Relaxed structures: Mg3Pt3Zn2

In Mg3Pt3Zn2, one Zn atom in 8 was replaced by Al, Ga or Hg. All runs used one cell of 32 atoms, in which the atoms and the lattice relaxed.

Mg3Pt3Zn2 (P63/mcm), relaxed in r2SCAN (our DFT code):
{"group": "P6_3/mcm", "cell": {"a": 7.688, "c": 5.119}, "sites": [["Mg", "6g", 0, 0.2548, 0.25], ["Pt", "6g", 0, 0.3951, 0.75], ["Zn", "4d", "1/3", "2/3", 0]]}

Mg3Pt3Zn2 (P63/mcm), relaxed in PBEsol (our DFT code):
{"group": "P6_3/mcm", "cell": {"a": 7.67, "c": 5.09}, "sites": [["Mg", "6g", 0, 0.253, 0.25], ["Pt", "6g", 0, 0.3973, 0.75], ["Zn", "4d", "1/3", "2/3", 0]]}

Mg3Pt3Zn2 (P63/mcm), relaxed in GAM (VASP):
{"group": "P6_3/mcm", "cell": {"a": 7.787, "c": 5.235}, "sites": [["Mg", "6g", 0, 0.2439, 0.25], ["Pt", "6g", 0, 0.4023, 0.75], ["Zn", "4d", "1/3", "2/3", 0]]}

Mg3Pt3Zn2 (P63/mcm), relaxed in HSE06 (our DFT code):
{"group": "P6_3/mcm", "cell": {"a": 7.714, "c": 5.152}, "sites": [["Mg", "6g", 0, 0.2556, 0.25], ["Pt", "6g", 0, 0.3949, 0.75], ["Zn", "4d", "1/3", "2/3", 0]]}

Al substituting for Zn in Mg3Pt3Zn2 (P63/mcm), 1 in 8, relaxed in r2SCAN (our DFT code):
{"group": "P312", "cell": {"a": 7.679, "c": 10.271}, "sites": [["Al", "1c", "1/3", "2/3", 0], ["Mg", "6l", 0.0015, 0.2566, 0.6253], ["Mg", "6l", 0.2547, 0.0027, 0.1256], ["Pt", "6l", 0.0059, 0.4001, 0.8765], ["Pt", "6l", 0.3954, 0.0022, 0.3754], ["Zn", "1d", "1/3", "2/3", 0.5], ["Zn", "1e", "2/3", "1/3", 0], ["Zn", "1f", "2/3", "1/3", 0.5], ["Zn", "2h", "1/3", "2/3", 0.2541], ["Zn", "2i", "2/3", "1/3", 0.2492]]}

Al substituting for Zn in Mg3Pt3Zn2 (P63/mcm), 1 in 8, relaxed in PBEsol (our DFT code):
{"group": "P312", "cell": {"a": 7.664, "c": 10.209}, "sites": [["Al", "1c", "1/3", "2/3", 0], ["Mg", "6l", 0.0014, 0.2544, 0.6252], ["Mg", "6l", 0.2528, 0.0029, 0.1256], ["Pt", "6l", 0.0057, 0.4022, 0.8762], ["Pt", "6l", 0.3979, 0.0021, 0.3754], ["Zn", "1d", "1/3", "2/3", 0.5], ["Zn", "1e", "2/3", "1/3", 0], ["Zn", "1f", "2/3", "1/3", 0.5], ["Zn", "2h", "1/3", "2/3", 0.2542], ["Zn", "2i", "2/3", "1/3", 0.2493]]}

Al substituting for Zn in Mg3Pt3Zn2 (P63/mcm), 1 in 8, relaxed in GAM (VASP):
{"group": "P312", "cell": {"a": 7.769, "c": 10.495}, "sites": [["Al", "1c", "1/3", "2/3", 0], ["Mg", "6l", 0.0012, 0.2445, 0.6253], ["Mg", "6l", 0.2442, 0.0031, 0.125], ["Pt", "6l", 0.0077, 0.4082, 0.8767], ["Pt", "6l", 0.4031, 0.0016, 0.3751], ["Zn", "1d", "1/3", "2/3", 0.5], ["Zn", "1e", "2/3", "1/3", 0], ["Zn", "1f", "2/3", "1/3", 0.5], ["Zn", "2h", "1/3", "2/3", 0.253], ["Zn", "2i", "2/3", "1/3", 0.2485]]}

Al substituting for Zn in Mg3Pt3Zn2 (P63/mcm), 1 in 8, relaxed in HSE06 (our DFT code):
{"group": "P312", "cell": {"a": 7.698, "c": 10.343}, "sites": [["Al", "1c", "1/3", "2/3", 0], ["Mg", "6l", 0.0016, 0.2577, 0.6256], ["Mg", "6l", 0.2556, 0.0036, 0.1259], ["Pt", "6l", 0.0074, 0.401, 0.8774], ["Pt", "6l", 0.395, 0.0022, 0.3755], ["Zn", "1d", "1/3", "2/3", 0.5], ["Zn", "1e", "2/3", "1/3", 0], ["Zn", "1f", "2/3", "1/3", 0.5], ["Zn", "2h", "1/3", "2/3", 0.2539], ["Zn", "2i", "2/3", "1/3", 0.249]]}

Ga substituting for Zn in Mg3Pt3Zn2 (P63/mcm), 1 in 8, relaxed in r2SCAN (our DFT code):
{"group": "P312", "cell": {"a": 7.689, "c": 10.257}, "sites": [["Ga", "1c", "1/3", "2/3", 0], ["Mg", "6l", 0.0007, 0.2562, 0.6253], ["Mg", "6l", 0.2552, 0.0027, 0.1257], ["Pt", "6l", 0.0035, 0.3976, 0.8756], ["Pt", "6l", 0.395, 0.0011, 0.3754], ["Zn", "1d", "1/3", "2/3", 0.5], ["Zn", "1e", "2/3", "1/3", 0], ["Zn", "1f", "2/3", "1/3", 0.5], ["Zn", "2h", "1/3", "2/3", 0.2533], ["Zn", "2i", "2/3", "1/3", 0.2494]]}

Ga substituting for Zn in Mg3Pt3Zn2 (P63/mcm), 1 in 8, relaxed in PBEsol (our DFT code):
{"group": "P312", "cell": {"a": 7.672, "c": 10.197}, "sites": [["Ga", "1c", "1/3", "2/3", 0], ["Mg", "6l", 0.0007, 0.254, 0.6253], ["Mg", "6l", 0.2533, 0.0027, 0.1257], ["Pt", "6l", 0.0034, 0.3999, 0.8755], ["Pt", "6l", 0.3975, 0.0011, 0.3755], ["Zn", "1d", "1/3", "2/3", 0.5], ["Zn", "1e", "2/3", "1/3", 0], ["Zn", "1f", "2/3", "1/3", 0.5], ["Zn", "2h", "1/3", "2/3", 0.2534], ["Zn", "2i", "2/3", "1/3", 0.2494]]}

Ga substituting for Zn in Mg3Pt3Zn2 (P63/mcm), 1 in 8, relaxed in GAM (VASP):
{"group": "P312", "cell": {"a": 7.78, "c": 10.492}, "sites": [["Ga", "1c", "1/3", "2/3", 0], ["Mg", "6l", 0.0007, 0.2444, 0.6252], ["Mg", "6l", 0.2438, 0.0023, 0.1252], ["Pt", "6l", 0.0042, 0.4058, 0.8757], ["Pt", "6l", 0.4027, 0.001, 0.3752], ["Zn", "1d", "1/3", "2/3", 0.5], ["Zn", "1e", "2/3", "1/3", 0], ["Zn", "1f", "2/3", "1/3", 0.5], ["Zn", "2h", "1/3", "2/3", 0.2526], ["Zn", "2i", "2/3", "1/3", 0.2492]]}

Ga substituting for Zn in Mg3Pt3Zn2 (P63/mcm), 1 in 8, relaxed in HSE06 (our DFT code):
{"group": "P312", "cell": {"a": 7.708, "c": 10.33}, "sites": [["Ga", "1c", "1/3", "2/3", 0], ["Mg", "6l", 0.0008, 0.2573, 0.6256], ["Mg", "6l", 0.2561, 0.0032, 0.1259], ["Pt", "6l", 0.0045, 0.3981, 0.8763], ["Pt", "6l", 0.3946, 0.0011, 0.3756], ["Zn", "1d", "1/3", "2/3", 0.5], ["Zn", "1e", "2/3", "1/3", 0], ["Zn", "1f", "2/3", "1/3", 0.5], ["Zn", "2h", "1/3", "2/3", 0.2532], ["Zn", "2i", "2/3", "1/3", 0.2492]]}

Hg substituting for Zn in Mg3Pt3Zn2 (P63/mcm), 1 in 8, relaxed in r2SCAN (our DFT code):
{"group": "P312", "cell": {"a": 7.729, "c": 10.316}, "sites": [["Hg", "1c", "1/3", "2/3", 0], ["Mg", "6l", 0.0046, 0.2611, 0.124], ["Mg", "6l", 0.2544, 0.0004, 0.6232], ["Pt", "6l", 0.0004, 0.3955, 0.3761], ["Pt", "6l", 0.3959, 0.0125, 0.8673], ["Zn", "1d", "1/3", "2/3", 0.5], ["Zn", "1e", "2/3", "1/3", 0], ["Zn", "1f", "2/3", "1/3", 0.5], ["Zn", "2h", "1/3", "2/3", 0.2559], ["Zn", "2i", "2/3", "1/3", 0.2535]]}

Hg substituting for Zn in Mg3Pt3Zn2 (P63/mcm), 1 in 8, relaxed in PBEsol (our DFT code):
{"group": "P312", "cell": {"a": 7.707, "c": 10.257}, "sites": [["Hg", "1c", "1/3", "2/3", 0], ["Mg", "6l", 0.0048, 0.259, 0.1241], ["Mg", "6l", 0.2525, 0.0003, 0.6235], ["Pt", "6l", 0.0003, 0.3976, 0.3763], ["Pt", "6l", 0.3988, 0.0124, 0.8678], ["Zn", "1d", "1/3", "2/3", 0.5], ["Zn", "1e", "2/3", "1/3", 0], ["Zn", "1f", "2/3", "1/3", 0.5], ["Zn", "2h", "1/3", "2/3", 0.2557], ["Zn", "2i", "2/3", "1/3", 0.2537]]}

Hg substituting for Zn in Mg3Pt3Zn2 (P63/mcm), 1 in 8, relaxed in GAM (VASP):
{"group": "P312", "cell": {"a": 7.833, "c": 10.555}, "sites": [["Hg", "1c", "1/3", "2/3", 0], ["Mg", "6l", 0.0053, 0.2478, 0.1246], ["Mg", "6l", 0.2438, 0.0002, 0.6237], ["Pt", "6l", 0.4017, 0, 0.3761], ["Pt", "6l", 0.4064, 0.0143, 0.8683], ["Zn", "1d", "1/3", "2/3", 0.5], ["Zn", "1e", "2/3", "1/3", 0], ["Zn", "1f", "2/3", "1/3", 0.5], ["Zn", "2h", "1/3", "2/3", 0.2544], ["Zn", "2i", "2/3", "1/3", 0.2546]]}

Hg substituting for Zn in Mg3Pt3Zn2 (P63/mcm), 1 in 8, relaxed in HSE06 (our DFT code):
{"group": "P312", "cell": {"a": 7.75, "c": 10.378}, "sites": [["Hg", "1c", "1/3", "2/3", 0], ["Mg", "6l", 0.0045, 0.2612, 0.1241], ["Mg", "6l", 0.2553, 0.0003, 0.6235], ["Pt", "6l", 0.0003, 0.3951, 0.3762], ["Pt", "6l", 0.3959, 0.0117, 0.8677], ["Zn", "1d", "1/3", "2/3", 0.5], ["Zn", "1e", "2/3", "1/3", 0], ["Zn", "1f", "2/3", "1/3", 0.5], ["Zn", "2h", "1/3", "2/3", 0.2551], ["Zn", "2i", "2/3", "1/3", 0.2532]]}
